Relaxed structures: Ga4P3As

In Ga4P3As at 1.5 GPa, every P atom was replaced by N or Sb. Each began in the structure of Ga4P3As, and the atoms and the lattice relaxed at 1.5 GPa within its symmetry.

Ga4P3As (Amm2), at 1.5 GPa, relaxed in r2SCAN (our DFT code):
{"group": "Amm2", "cell": {"a": 3.87, "b": 7.74, "c": 10.947}, "sites": [["As", "2a", 0, 0, 0.1252], ["Ga", "2b", 0.5, 0, 0.5003], ["Ga", "2b", 0.5, 0, 0.9953], ["Ga", "4d", 0, 0.2452, 0.7521], ["P", "2a", 0, 0, 0.6249], ["P", "4e", 0.5, 0.2498, 0.375]]}

Ga4P3As (Amm2), at 1.5 GPa, relaxed in LDA (CP2K):
{"group": "Amm2", "cell": {"a": 3.836, "b": 7.675, "c": 10.855}, "sites": [["As", "2a", 0, 0, 0.1252], ["Ga", "2b", 0.5, 0, 0.5004], ["Ga", "2b", 0.5, 0, 0.9951], ["Ga", "4d", 0, 0.245, 0.7522], ["P", "2a", 0, 0, 0.6249], ["P", "4e", 0.5, 0.2497, 0.375]]}

Ga4N3As (Amm2), at 1.5 GPa, relaxed in r2SCAN (our DFT code):
{"group": "Amm2", "cell": {"a": 3.361, "b": 6.83, "c": 9.605}, "sites": [["As", "2a", 0, 0, 0.1289], ["Ga", "2b", 0.5, 0, 0.5017], ["Ga", "2b", 0.5, 0, 0.9709], ["Ga", "4d", 0, 0.2238, 0.762], ["N", "2a", 0, 0, 0.6265], ["N", "4e", 0.5, 0.249, 0.8739]]}

Ga4N3As (Amm2), at 1.5 GPa, relaxed in PBE (our DFT code):
{"group": "Amm2", "cell": {"a": 3.375, "b": 6.923, "c": 9.775}, "sites": [["As", "2a", 0, 0, 0.1303], ["Ga", "2b", 0.5, 0, 0.5021], ["Ga", "2b", 0.5, 0, 0.9697], ["Ga", "4d", 0, 0.2224, 0.7619], ["N", "2a", 0, 0, 0.6263], ["N", "4e", 0.5, 0.2481, 0.8739]]}

Ga4N3As (Amm2), at 1.5 GPa, relaxed in LDA (CP2K):
{"group": "Amm2", "cell": {"a": 3.317, "b": 6.804, "c": 9.6}, "sites": [["As", "2a", 0, 0, 0.1303], ["Ga", "2b", 0.5, 0, 0.5014], ["Ga", "2b", 0.5, 0, 0.9698], ["Ga", "4d", 0, 0.2225, 0.7619], ["N", "2a", 0, 0, 0.6262], ["N", "4e", 0.5, 0.2495, 0.8743]]}

Ga4Sb3As (Amm2), at 1.5 GPa, relaxed in r2SCAN (our DFT code):
{"group": "Amm2", "cell": {"a": 4.227, "b": 8.449, "c": 11.93}, "sites": [["As", "2a", 0, 0, 0.1248], ["Ga", "2b", 0.5, 0, 0.0088], ["Ga", "2b", 0.5, 0, 0.4999], ["Ga", "4d", 0, 0.2394, 0.2455], ["Sb", "2a", 0, 0, 0.6258], ["Sb", "4e", 0.5, 0.25, 0.8749]]}

Ga4Sb3As (Amm2), at 1.5 GPa, relaxed in PBE (our DFT code):
{"group": "Amm2", "cell": {"a": 4.278, "b": 8.551, "c": 12.066}, "sites": [["As", "2a", 0, 0, 0.1247], ["Ga", "2b", 0.5, 0, 0.0085], ["Ga", "2b", 0.5, 0, 0.5], ["Ga", "4d", 0, 0.2394, 0.2456], ["Sb", "2a", 0, 0, 0.6259], ["Sb", "4e", 0.5, 0.2499, 0.3749]]}

Ga4Sb3As (Amm2), at 1.5 GPa, relaxed in LDA (CP2K):
{"group": "Amm2", "cell": {"a": 4.183, "b": 8.357, "c": 11.793}, "sites": [["As", "2a", 0, 0, 0.1247], ["Ga", "2b", 0.5, 0, 0.0085], ["Ga", "2b", 0.5, 0, 0.4998], ["Ga", "4d", 0, 0.2399, 0.2457], ["Sb", "2a", 0, 0, 0.6257], ["Sb", "4e", 0.5, 0.2498, 0.8748]]}
